Relaxed structures: Mg4Al8Ti4SO23

A second S atom was put on O sites at different distances from the first, in S-doped MgAl2TiO6. All runs used one cell of 40 atoms, in which the atoms and the lattice relaxed.

Mg4Al8Ti4SO23 (P1), relaxed in HSE06:
40
Lattice="-0.0586 5.7657 4.5315 -4.9065 2.8382 -4.4088 -5.0248 -2.8389 4.5401" pbc="T T T"
O -3.287 2.987 -1.508
O -5.87 4.258 -1.475
O -5.694 1.457 -1.442
Al -4.935 2.919 -0.566
Mg -0.059 0.06 -0.01
Mg -7.424 4.287 0.139
Mg -4.986 0.067 0.159
O -4.014 1.652 0.745
O -4.327 4.174 0.744
O -1.884 -0.095 0.777
O -6.408 2.652 0.819
O -1.449 2.727 0.765
O -6.61 6.013 0.826
O -6.906 -0.093 0.886
O -9.091 1.707 0.877
O -4.029 7.086 0.851
Al -4.927 5.72 1.55
Al -7.496 1.433 1.72
Al -2.396 1.419 1.662
Ti -4.865 2.609 2.146
Ti -7.455 -1.41 2.328
O -5.73 -1.449 3.039
O -3.338 0.136 2.978
O -5.919 1.33 3.014
O -3.193 2.804 2.986
O -0.861 4.441 2.978
O -3.402 5.718 2.998
O -8.291 2.811 3.118
S -5.866 4.378 3.055
O -8.491 5.744 3.109
Al -4.981 0.011 3.998
Al -2.558 4.324 3.968
Al -7.733 4.344 4.165
Mg -7.478 1.46 4.578
O -4.427 1.397 5.308
O -4.007 4.213 5.337
O -6.734 3.14 5.431
Al -5.044 2.935 6.182
Ti -5.07 0.108 6.728
Ti -2.547 4.343 6.746

Mg4Al8Ti4SO23 (P1), relaxed in PBEsol:
40
Lattice="-0.0545 5.7708 4.5257 -4.9209 2.8432 -4.4108 -5.0446 -2.8519 4.5428" pbc="T T T"
O -5.7 1.44 -1.459
O -3.299 2.995 -1.51
O -5.886 4.259 -1.481
Al -4.953 2.916 -0.558
Mg -0.06 0.064 -0.002
Mg -7.445 4.288 0.147
Mg -5.009 0.063 0.167
O -4.02 1.656 0.726
O -4.341 4.181 0.746
O -1.894 -0.1 0.766
O -6.422 2.646 0.799
O -1.449 2.725 0.755
O -6.63 6.015 0.825
O -4.039 7.102 0.847
O -6.93 -0.1 0.882
O -9.116 1.704 0.869
Al -4.94 5.739 1.568
Al -7.517 1.438 1.719
Al -2.403 1.417 1.656
Ti -4.868 2.599 2.154
Ti -7.484 -1.414 2.343
O -5.742 -1.46 3.03
O -3.35 0.14 2.969
O -5.95 1.324 3.01
O -3.19 2.807 2.981
S -5.884 4.36 3.05
O -0.861 4.452 2.975
O -3.423 5.722 2.989
O -8.31 2.8 3.108
O -8.515 5.742 3.101
Al -4.998 0.009 4
Al -2.565 4.332 3.969
Al -7.752 4.338 4.17
Mg -7.508 1.449 4.587
O -4.444 1.394 5.299
O -4.019 4.211 5.324
O -6.762 3.132 5.425
Al -5.066 2.933 6.174
Ti -5.09 0.097 6.738
Ti -2.557 4.332 6.751

Mg4Al8Ti4SO23 (P1), relaxed in r2SCAN:
40
Lattice="-0.0556 5.7731 4.5348 -4.9141 2.8406 -4.4137 -5.0357 -2.8467 4.5452" pbc="T T T"
O -3.296 2.995 -1.509
O -5.883 4.255 -1.476
O -5.695 1.453 -1.444
Al -4.944 2.92 -0.558
Mg -0.057 0.059 -0.011
Mg -7.436 4.29 0.134
Mg -4.993 0.067 0.151
O -4.016 1.653 0.739
O -4.33 4.184 0.739
O -1.886 -0.094 0.771
O -6.42 2.651 0.81
O -1.453 2.729 0.76
O -6.616 6.015 0.823
O -4.035 7.095 0.848
O -6.916 -0.095 0.882
O -9.104 1.701 0.872
Al -4.932 5.727 1.552
Al -7.507 1.433 1.716
Al -2.399 1.42 1.657
Ti -4.87 2.605 2.16
Ti -7.471 -1.414 2.342
O -5.734 -1.455 3.041
O -3.349 0.143 2.981
O -5.94 1.322 3.02
O -3.188 2.81 2.991
O -0.864 4.454 2.985
O -3.414 5.72 3.004
O -8.299 2.809 3.121
S -5.878 4.376 3.053
O -8.507 5.74 3.113
Al -4.991 0.009 4.006
Al -2.558 4.33 3.977
Al -7.74 4.342 4.177
Mg -7.492 1.456 4.579
O -4.434 1.4 5.308
O -4.016 4.217 5.337
O -6.746 3.134 5.434
Al -5.054 2.937 6.184
Ti -5.081 0.104 6.744
Ti -2.552 4.343 6.761

Mg4Al8Ti4SO23 (P1), relaxed in r2SCAN+rVV10:
40
Lattice="-0.0539 5.7595 4.5192 -4.9072 2.8355 -4.4023 -5.0297 -2.8442 4.5331" pbc="T T T"
O -3.292 2.992 -1.504
O -5.874 4.244 -1.473
O -5.68 1.442 -1.449
Al -4.937 2.911 -0.557
Mg -0.058 0.061 -0.01
Mg -7.424 4.279 0.134
Mg -4.987 0.065 0.151
O -4.009 1.648 0.73
O -4.324 4.175 0.74
O -1.883 -0.094 0.767
O -6.41 2.641 0.799
O -1.45 2.723 0.754
O -6.607 6 0.819
O -4.03 7.083 0.846
O -6.906 -0.097 0.879
O -9.09 1.695 0.868
Al -4.924 5.721 1.557
Al -7.495 1.431 1.712
Al -2.396 1.416 1.652
Ti -4.859 2.598 2.152
Ti -7.463 -1.413 2.338
O -5.723 -1.455 3.03
O -3.345 0.143 2.97
O -5.935 1.317 3.009
O -3.178 2.803 2.979
S -5.874 4.359 3.043
O -0.862 4.447 2.975
O -3.413 5.705 2.994
O -8.286 2.798 3.11
O -8.495 5.725 3.103
Al -4.984 0.008 3.992
Al -2.552 4.321 3.962
Al -7.731 4.329 4.164
Mg -7.484 1.448 4.567
O -4.426 1.396 5.29
O -4.01 4.205 5.319
O -6.74 3.122 5.417
Al -5.049 2.928 6.166
Ti -5.075 0.097 6.725
Ti -2.549 4.328 6.74

Mg2Al4Ti2SO11 (P1), close pair, relaxed in HSE06:
40
Lattice="-0.0897 5.9156 4.6328 -4.9083 2.8583 -4.405 -5.0836 -2.8553 4.6021" pbc="T T T"
O -3.305 2.967 -1.557
O -5.727 1.419 -1.47
O -5.921 4.286 -1.505
Al -5.007 2.875 -0.635
Mg -0.06 0.089 0.002
Mg -5.022 0.035 0.17
Mg -7.426 4.385 0.284
O -1.909 -0.101 0.8
O -4.048 1.638 0.838
O -6.456 2.648 0.839
O -1.429 2.767 0.765
O -6.922 -0.108 0.902
S -4.249 4.388 0.855
O -9.134 1.751 0.972
O -6.742 6.213 0.959
O -4.061 7.319 0.977
Al -2.372 1.452 1.612
Al -7.505 1.404 1.701
Al -5.141 6.178 1.856
Ti -4.847 2.613 2.273
Ti -7.509 -1.423 2.398
O -0.895 4.523 3.041
O -5.788 -1.471 3.137
O -3.414 0.124 3.051
O -5.993 1.31 3.064
S -5.963 4.446 3.126
O -3.24 2.868 3.158
O -8.381 2.951 3.244
O -3.436 5.926 3.21
O -8.589 5.888 3.26
Al -2.572 4.447 4.032
Al -5.032 -0.009 4.08
Al -7.807 4.479 4.328
Mg -7.232 1.613 4.579
O -4.519 1.468 5.423
O -4.132 4.341 5.512
O -6.795 3.282 5.602
Al -5.139 3.001 6.356
Ti -5.112 0.152 6.848
Ti -2.774 4.521 6.846

Mg2Al4Ti2SO11 (P1), close pair, relaxed in PBEsol:
40
Lattice="-0.0839 5.9235 4.6254 -4.9241 2.8618 -4.404 -5.0936 -2.862 4.592" pbc="T T T"
O -5.752 1.415 -1.466
O -3.321 2.976 -1.55
O -5.932 4.289 -1.502
Al -5.027 2.869 -0.609
Mg -0.062 0.092 0.006
Mg -5.046 0.032 0.176
Mg -7.44 4.396 0.297
O -1.917 -0.103 0.783
O -4.065 1.649 0.813
O -6.468 2.657 0.822
O -1.432 2.759 0.762
O -6.945 -0.104 0.894
O -9.156 1.751 0.948
S -4.253 4.394 0.86
O -6.749 6.219 0.961
O -4.069 7.333 0.966
Al -2.389 1.443 1.623
Al -7.531 1.425 1.707
Al -5.134 6.185 1.861
Ti -4.845 2.603 2.284
Ti -7.524 -1.412 2.397
O -3.413 0.15 3.018
O -6.013 1.303 3.046
O -0.892 4.536 3.036
O -5.782 -1.476 3.107
S -5.971 4.434 3.111
O -8.382 2.922 3.205
O -3.227 2.873 3.151
O -8.599 5.885 3.238
O -3.465 5.943 3.195
Al -2.588 4.465 4.039
Al -5.033 -0.004 4.069
Al -7.818 4.471 4.318
Mg -7.245 1.602 4.574
O -4.533 1.469 5.392
O -4.125 4.339 5.472
O -6.816 3.284 5.581
Al -5.149 3.008 6.332
Ti -5.135 0.145 6.844
Ti -2.764 4.513 6.844

Mg2Al4Ti2SO11 (P1), close pair, relaxed in r2SCAN:
40
Lattice="-0.0877 5.9241 4.6376 -4.9156 2.86 -4.4089 -5.0943 -2.8613 4.6069" pbc="T T T"
O -3.316 2.976 -1.551
O -5.732 1.415 -1.468
O -5.936 4.282 -1.507
Al -5.024 2.872 -0.62
Mg -0.054 0.088 -0.003
Mg -5.031 0.034 0.168
Mg -7.441 4.391 0.278
O -1.907 -0.102 0.79
O -4.053 1.637 0.833
O -6.47 2.65 0.825
O -1.434 2.768 0.76
O -6.933 -0.109 0.9
S -4.254 4.395 0.856
O -9.146 1.747 0.966
O -6.747 6.215 0.964
O -4.068 7.328 0.977
Al -2.374 1.445 1.604
Al -7.514 1.41 1.699
Al -5.144 6.183 1.861
Ti -4.846 2.616 2.289
Ti -7.525 -1.422 2.412
O -0.895 4.537 3.049
O -5.789 -1.474 3.136
O -3.422 0.138 3.052
O -6.01 1.305 3.061
S -5.974 4.444 3.132
O -8.386 2.946 3.245
O -3.234 2.884 3.172
O -3.45 5.932 3.219
O -8.603 5.884 3.268
Al -2.571 4.46 4.05
Al -5.041 -0.007 4.085
Al -7.815 4.476 4.343
Mg -7.252 1.607 4.577
O -4.529 1.473 5.42
O -4.139 4.346 5.514
O -6.809 3.278 5.605
Al -5.15 3.004 6.357
Ti -5.128 0.148 6.862
Ti -2.778 4.52 6.866

Mg2Al4Ti2SO11 (P1), close pair, relaxed in r2SCAN+rVV10:
40
Lattice="-0.0851 5.9115 4.6219 -4.9083 2.8527 -4.3949 -5.087 -2.8569 4.5908" pbc="T T T"
O -5.725 1.409 -1.459
O -3.311 2.973 -1.543
O -5.924 4.269 -1.497
Al -5.013 2.861 -0.611
Mg -0.058 0.089 -0.002
Mg -5.028 0.033 0.171
Mg -7.427 4.381 0.281
O -1.905 -0.101 0.785
O -4.05 1.636 0.821
O -6.46 2.646 0.822
O -1.433 2.759 0.759
O -6.926 -0.107 0.897
S -4.242 4.388 0.854
O -9.134 1.739 0.957
O -6.733 6.199 0.963
O -4.061 7.314 0.973
Al -2.378 1.441 1.609
Al -7.509 1.412 1.702
Al -5.127 6.168 1.861
Ti -4.839 2.608 2.283
Ti -7.512 -1.417 2.403
O -3.414 0.146 3.033
O -6.001 1.296 3.048
O -0.893 4.528 3.04
O -5.774 -1.473 3.118
S -5.963 4.43 3.123
O -8.363 2.928 3.22
O -3.221 2.872 3.156
O -3.452 5.922 3.205
O -8.588 5.866 3.253
Al -2.571 4.451 4.036
Al -5.029 -0.007 4.068
Al -7.804 4.461 4.324
Mg -7.236 1.599 4.563
O -4.522 1.469 5.394
O -4.127 4.334 5.485
O -6.8 3.268 5.583
Al -5.14 2.998 6.332
Ti -5.125 0.142 6.84
Ti -2.766 4.506 6.843

Mg2Al4Ti2SO11 (P1), middle pair, relaxed in HSE06:
40
Lattice="-0.0389 5.9667 4.7875 -5.0767 2.9398 -4.6849 -5.0382 -2.8716 4.6904" pbc="T T T"
O -3.26 3.269 -1.714
O -6.033 4.55 -1.609
O -5.951 1.776 -1.334
Al -4.919 3.219 -1.054
Mg -0.329 0.2 -0.175
Mg -4.891 0.164 -0.076
Mg -7.632 4.199 0.039
O -4.517 4.109 0.497
O -6.986 -0.121 0.635
O -6.976 5.992 0.64
O -9.385 1.782 0.818
O -1.493 2.99 0.866
O -4.076 1.586 0.954
O -1.848 0.093 1.132
O -6.752 2.663 1.136
Al -5.393 5.499 1.12
S -4.302 7.365 1.123
Al -7.808 1.251 1.439
Al -2.429 1.743 1.764
Ti -5.127 2.567 2.104
Ti -2.466 -1.12 2.356
O -3.314 2.881 2.993
S -5.823 4.627 3.111
O -8.708 6.118 3.051
O -5.835 -1.235 3.252
O -3.392 0.094 3.316
O -5.815 1.479 3.349
O -0.888 4.445 3.328
O -8.541 3.221 3.365
O -3.092 5.901 3.426
Al -7.876 4.838 4.043
Al -2.663 4.2 4.06
Al -5.087 0.086 4.293
Mg -7.505 1.655 4.572
O -3.928 4.473 5.49
O -4.339 1.44 5.62
O -6.503 3.187 5.849
Al -4.734 3.085 6.226
Ti -5.038 0.302 7.092
Ti -7.344 4.278 7.079

Mg2Al4Ti2SO11 (P1), middle pair, relaxed in PBEsol:
40
Lattice="-0.0271 5.9429 4.7412 -5.0955 2.9321 -4.6573 -5.0439 -2.8701 4.645" pbc="T T T"
O -3.255 3.22 -1.68
O -6.048 4.502 -1.583
O -5.972 1.714 -1.347
Al -4.926 3.153 -0.995
Mg -0.291 0.204 -0.187
Mg -4.942 0.155 -0.057
Mg -7.657 4.239 -0.014
O -4.491 4.116 0.517
O -6.985 -0.111 0.643
O -6.993 6.025 0.669
O -9.381 1.783 0.801
O -1.483 2.947 0.846
O -4.065 1.621 0.863
O -1.848 0.053 1.067
O -6.733 2.697 1.058
Al -5.398 5.497 1.129
S -4.312 7.364 1.109
Al -7.792 1.28 1.455
Al -2.43 1.691 1.742
Ti -5.117 2.573 2.06
Ti -2.467 -1.17 2.308
O -3.306 2.854 2.984
O -8.722 6.075 3.028
S -5.823 4.578 3.098
O -5.804 -1.252 3.168
O -3.392 0.111 3.233
O -5.859 1.455 3.261
O -8.54 3.164 3.301
O -0.878 4.45 3.27
O -3.128 5.893 3.382
Al -2.667 4.219 4.037
Al -7.872 4.788 4.016
Al -5.074 0.089 4.224
Mg -7.518 1.635 4.558
O -4.36 1.44 5.538
O -3.963 4.452 5.451
O -6.567 3.168 5.744
Al -4.799 3.07 6.205
Ti -5.034 0.262 7.01
Ti -7.371 4.288 7.011

Mg2Al4Ti2SO11 (P1), middle pair, relaxed in r2SCAN:
40
Lattice="-0.0306 5.9661 4.7867 -5.0803 2.9352 -4.6876 -5.0472 -2.8796 4.6912" pbc="T T T"
O -3.255 3.263 -1.713
O -6.037 4.532 -1.606
O -5.944 1.758 -1.329
Al -4.914 3.205 -1.041
Mg -0.319 0.196 -0.185
Mg -4.909 0.164 -0.076
Mg -7.638 4.212 0.01
O -4.508 4.113 0.5
O -6.99 -0.121 0.631
O -6.977 5.997 0.653
O -9.393 1.766 0.815
O -4.069 1.589 0.937
O -1.493 2.986 0.862
O -1.845 0.087 1.12
O -6.76 2.667 1.119
Al -5.391 5.495 1.133
S -4.3 7.36 1.116
Al -7.812 1.25 1.441
Al -2.426 1.736 1.758
Ti -5.132 2.563 2.1
Ti -2.465 -1.138 2.349
O -3.305 2.865 3.007
S -5.823 4.614 3.117
O -8.723 6.096 3.054
O -5.838 -1.242 3.249
O -3.401 0.086 3.31
O -5.829 1.467 3.344
O -0.892 4.447 3.331
O -8.535 3.203 3.363
O -3.103 5.898 3.432
Al -7.874 4.826 4.046
Al -2.664 4.203 4.067
Al -5.089 0.079 4.292
Mg -7.513 1.649 4.579
O -3.937 4.468 5.49
O -4.341 1.436 5.609
O -6.515 3.171 5.841
Al -4.744 3.078 6.226
Ti -5.039 0.288 7.091
Ti -7.357 4.276 7.083

Mg2Al4Ti2SO11 (P1), middle pair, relaxed in r2SCAN+rVV10:
40
Lattice="-0.0243 5.9329 4.7476 -5.0777 2.9239 -4.6623 -5.0355 -2.8704 4.6548" pbc="T T T"
O -3.247 3.221 -1.694
O -6.029 4.494 -1.59
O -5.941 1.722 -1.334
Al -4.907 3.161 -1.013
Mg -0.298 0.198 -0.187
Mg -4.92 0.158 -0.065
Mg -7.634 4.22 -0.016
O -4.483 4.101 0.506
O -6.971 -0.115 0.637
O -6.966 5.996 0.662
O -9.364 1.763 0.804
O -1.484 2.952 0.847
O -4.054 1.597 0.892
O -1.837 0.066 1.085
O -6.732 2.678 1.075
Al -5.382 5.473 1.127
S -4.296 7.331 1.095
Al -7.78 1.264 1.445
Al -2.421 1.7 1.742
Ti -5.111 2.559 2.072
Ti -2.458 -1.164 2.318
O -3.292 2.844 2.992
O -8.702 6.053 3.03
S -5.809 4.579 3.097
O -5.799 -1.254 3.193
O -3.389 0.096 3.258
O -5.837 1.448 3.287
O -8.51 3.159 3.31
O -0.885 4.437 3.286
O -3.114 5.879 3.401
Al -2.656 4.201 4.04
Al -7.852 4.779 4.016
Al -5.066 0.078 4.237
Mg -7.498 1.633 4.558
O -3.945 4.442 5.456
O -4.342 1.435 5.552
O -6.534 3.153 5.77
Al -4.771 3.063 6.2
Ti -5.024 0.265 7.023
Ti -7.355 4.273 7.03

Mg2Al4Ti2SO11 (P1), far pair, relaxed in HSE06:
40
Lattice="0.004 5.9123 4.7566 -5.118 2.8464 -4.6174 -4.9417 -2.7455 4.4861" pbc="T T T"
Ti -7.556 1.495 -2.347
O -3.495 3.04 -1.621
O -6.036 4.373 -1.555
O -5.922 1.586 -1.515
Al -5.134 2.996 -0.649
Mg -7.563 4.395 -0.052
Mg -10.002 0.159 -0.02
Mg -5.019 0.075 0.127
O -4.401 4.218 0.612
O -7.036 0.005 0.717
O -9.176 1.896 0.748
O -6.787 6.106 0.68
O -4.051 1.681 0.775
O -6.478 2.807 0.773
O -1.805 -0.084 0.857
O -1.444 2.833 0.858
O -4.181 7.117 0.853
Al -5.178 5.697 1.204
Al -7.576 1.547 1.539
Al -2.378 1.467 1.673
Ti -4.848 2.746 2.123
Ti -2.884 7.333 2.36
S -5.71 -1.308 2.869
O -3.233 0.264 3.036
O -3.22 2.93 3.014
O -8.363 3.028 3.023
S -5.748 4.646 3.048
O -5.898 1.559 3.055
O -0.832 4.487 3.052
O -8.424 5.935 3.175
O -3.295 5.884 3.289
Al -4.872 0.3 4.118
Al -2.527 4.429 4.108
Al -7.697 4.5 4.099
Mg -7.454 1.586 4.464
O -4.321 1.585 5.345
O -6.787 3.302 5.337
O -3.912 4.346 5.425
Al -5.088 3.078 6.063
Ti -4.928 0.273 6.822

Mg2Al4Ti2SO11 (P1), far pair, relaxed in PBEsol:
40
Lattice="-0.0037 5.9135 4.7254 -5.0892 2.8481 -4.5803 -4.9804 -2.7782 4.5047" pbc="T T T"
Ti -7.557 1.463 -2.316
O -3.474 3.051 -1.589
O -5.889 1.545 -1.509
O -6.018 4.35 -1.538
Al -5.11 2.969 -0.607
Mg -10.013 0.138 0.037
Mg -7.544 4.391 -0.006
Mg -5.056 0.066 0.165
O -7.07 -0.012 0.737
O -4.056 1.686 0.749
O -4.394 4.223 0.651
O -6.774 6.105 0.732
O -1.827 -0.101 0.82
O -9.18 1.87 0.784
O -6.475 2.791 0.779
O -4.171 7.125 0.833
O -1.442 2.833 0.856
Al -5.151 5.71 1.29
Al -7.572 1.548 1.604
Al -2.382 1.452 1.662
Ti -4.845 2.728 2.146
Ti -2.896 7.35 2.349
S -5.753 -1.325 2.89
O -3.255 0.246 3.02
O -5.938 1.53 3.049
O -3.215 2.918 3.027
O -8.355 2.977 3.036
O -0.832 4.491 3.054
S -5.768 4.592 3.081
O -8.464 5.897 3.147
O -3.339 5.864 3.234
Al -4.89 0.276 4.128
Al -7.717 4.472 4.118
Al -2.521 4.453 4.109
Mg -7.486 1.561 4.508
O -4.343 1.56 5.347
O -6.806 3.275 5.357
O -3.93 4.346 5.419
Al -5.087 3.054 6.089
Ti -4.98 0.228 6.837

Mg2Al4Ti2SO11 (P1), far pair, relaxed in r2SCAN:
40
Lattice="0.0032 5.9257 4.7627 -5.115 2.8487 -4.6175 -4.951 -2.7542 4.4958" pbc="T T T"
Ti -7.563 1.491 -2.338
O -3.491 3.058 -1.614
O -6.038 4.37 -1.556
O -5.907 1.577 -1.504
Al -5.132 2.999 -0.636
Mg -10.006 0.15 -0.018
Mg -5.018 0.084 0.1
O -4.4 4.23 0.616
O -7.042 0 0.715
O -6.787 6.111 0.689
O -4.047 1.686 0.769
O -9.179 1.89 0.753
O -6.485 2.808 0.768
O -1.805 -0.088 0.851
O -1.449 2.84 0.858
O -4.183 7.129 0.859
Al -5.176 5.706 1.219
Al -7.574 1.546 1.543
Al -2.375 1.465 1.669
Ti -4.846 2.748 2.138
Ti -2.891 7.354 2.379
S -5.721 -1.312 2.877
O -3.241 0.268 3.041
O -3.214 2.94 3.032
O -8.361 3.03 3.041
O -5.912 1.552 3.062
O -0.834 4.505 3.067
S -5.762 4.641 3.052
O -8.435 5.936 3.189
O -3.311 5.89 3.305
Al -4.883 0.296 4.133
Al -2.525 4.441 4.124
Al -7.699 4.504 4.125
Mg -7.466 1.586 4.472
Mg -2.451 1.554 4.571
O -6.794 3.296 5.35
O -4.328 1.589 5.353
O -3.922 4.357 5.435
Al -5.095 3.084 6.076
Ti -4.936 0.272 6.843

Mg2Al4Ti2SO11 (P1), far pair, relaxed in r2SCAN+rVV10:
40
Lattice="0.0013 5.9091 4.734 -5.0909 2.8427 -4.59 -4.9541 -2.762 4.49" pbc="T T T"
Ti -7.543 1.473 -2.324
O -3.474 3.053 -1.598
O -5.877 1.556 -1.502
O -6.015 4.349 -1.542
Al -5.108 2.98 -0.623
Mg -9.987 0.138 0.004
Mg -7.537 4.388 -0.03
Mg -5.019 0.079 0.112
O -4.385 4.22 0.63
O -7.038 -0.006 0.719
O -6.764 6.095 0.707
O -1.807 -0.091 0.838
O -4.039 1.68 0.757
O -9.159 1.873 0.765
O -6.468 2.793 0.769
O -4.17 7.113 0.845
O -1.444 2.834 0.856
Al -5.152 5.696 1.249
Al -7.555 1.541 1.567
Al -2.373 1.458 1.664
Ti -4.836 2.734 2.136
Ti -2.883 7.337 2.361
S -5.722 -1.315 2.88
O -3.242 0.259 3.028
O -3.202 2.922 3.022
O -8.337 2.997 3.034
O -5.912 1.536 3.051
O -0.832 4.493 3.061
S -5.759 4.607 3.055
O -8.434 5.901 3.161
O -3.32 5.864 3.269
Al -4.874 0.287 4.122
Al -2.516 4.435 4.105
Al -7.693 4.477 4.113
Mg -7.459 1.57 4.475
O -4.323 1.574 5.339
O -6.784 3.274 5.344
O -3.917 4.345 5.414
Al -5.079 3.065 6.07
Ti -4.946 0.25 6.825
